Orthorhombic Cs2TeI3Cl3 from first principles

This crystal was modelled from Cs2TeI6 (Fm-3m) by replacing 50% of the I by Cl in an ordered pattern.

r2SCAN: meta-GGA DFT (VASP), gave the structure
HSE06@PBE: hybrid DFT (GPAW), at the r2SCAN geometry
PBEsol: plane-wave DFT (VASP), relaxed for itself

Computing times, on virtual CPUs of a shared Intel Xeon server
Method | k-points | One run
r2SCAN (VASP) | 4×4×4 | not given
r2SCAN (GPAW) | 4×4×4 | 8.3 min on 8 CPUs
PBEsol (VASP) | 4×4×4 | not given
mBJ (VASP) | 4×4×4 | not given
HSE06@PBE (GPAW) | 2×2×2 | 94 s on 2 CPUs
One run is the wall time to compute the 9-atom cell from scratch, at fixed geometry with those k-points, plus any analysis of its bands, orbitals and charges, which differs between methods.

Spin-orbit coupling is left out of the properties listed below, though the crystal holds I and Te. The formation energy's elemental references include the I2 molecule.

The crystal is orthorhombic, Fmm2 (No. 42), with a = 11.222 Å, b = 11.248 Å, c = 11.599 Å. Its sites are Te 4a (0, 0, 0.0057); I 8d (0.2369, 0, 0.4994), 4a (0, 0, 0.7528); Cl 8c (0, 0.2273, 0.0092), 4a (0, 0, 0.2279); Cs 8b (1/4, 1/4, 0.2482). Te has 3 Cl at 2.56 to 2.58 and 3 I at 2.93 to 2.95 Å.

Property | r2SCAN | HSE06@PBE | PBEsol
Band gap (eV) | 1.89 | 2.28 | 1.58
Formation energy (eV/atom) | −1.293 | n/a | −1.190
Volume per atom (Å³) | 40.67 | n/a | 38.46
Harmonic-mean electron mass (m_e) | 0.476 | n/a | 0.397
Harmonic-mean hole mass (m_e) | 1.28 | n/a | n/a
Long-wavelength refractive index | n/a | n/a | 2.12

In r2SCAN the gap is indirect; the valence edge is mainly I p and Cl p; the conduction edge is mainly Te p and I p. mBJ in the program VASP disagrees on the harmonic-mean electron mass, giving 0.681 m_e. Local-orbital PBEsol in the program CP2K disagrees on the harmonic-mean hole mass, giving 0.83 m_e.

At 0 K, PBEsol finds a vibration that is very soft or unstable.